Crystal record: Pb2MgSe2Te (I4/mmm)

This crystal was modelled from Pb2SnSe2Te (I4/mmm; itself made from PbSe by substitution) by replacing Sn by Mg.

We optimised the atoms and lattice with plane-wave r2SCAN in VASP, keeping the symmetry. For comparison we relaxed it with PBEsol (VASP) and the machine-learned potential PET-MAD-S 1.6.

Computing times, on virtual CPUs of a shared Intel Xeon server
Method | k-points | One run
r2SCAN (VASP) | 9×9×9 | not given
r2SCAN (GPAW) | 9×9×9 | 12 min on 8 CPUs
PBEsol (VASP) | 9×9×9 | not given
SCAN (VASP) | 9×9×9 | not given
PET-MAD-S 1.6 | n/a | under 1 s on 1 CPU
One run is the wall time to compute the 6-atom cell from scratch, at fixed geometry with those k-points, plus any analysis of its bands, orbitals and charges, which differs between methods.

Spin-orbit coupling is left out of the properties listed below, though the crystal holds Pb and Te. For the thermal conductivity, force constants were fitted to randomly displaced supercells, with k-meshes of their own, for the phonons' Boltzmann equation with three-phonon, four-phonon and isotope scattering. The crystal is perfect, ordered and at its 0 K volume, and conduction by electrons is left out. With PBEsol, half of 51 measured crystals came within a fifth and nine in ten within a factor of 1.7, not counting the softest and most anharmonic, for which no value is given.

The crystal is tetragonal (I4/mmm). Its primitive cell in extended XYZ format, in Å:
6
Lattice="0 -4.3231 0 -4.3231 0 0 2.1615 -2.1615 -9.1154" pbc="T T T"
Se 0 -4.323 -6.342
Se -2.162 -2.162 -2.773
Mg -2.162 -2.162 0
Te 0 0 0
Pb 0 -4.323 -3.087
Pb -2.162 -2.162 -6.028

Property | r2SCAN | PBEsol | PET-MAD-S 1.6
Band gap (eV) | 0.74 | 0.30 | n/a
Formation energy (eV/atom) | −0.785 | −0.640 | −0.793
Volume per atom (Å³) | 28.39 | 27.49 | 28.47
Mean lattice thermal conductivity at 300 K (W/(m K)) | n/a | 1.74 | n/a
Bulk modulus (GPa) | n/a | n/a | 48

In r2SCAN the gap is indirect; the valence edge is mainly Te p and Se p; the conduction edge is mainly Pb p and Mg s.

At 0 K, PET-MAD-S 1.6 finds no imaginary vibration in a supercell of 24 atoms.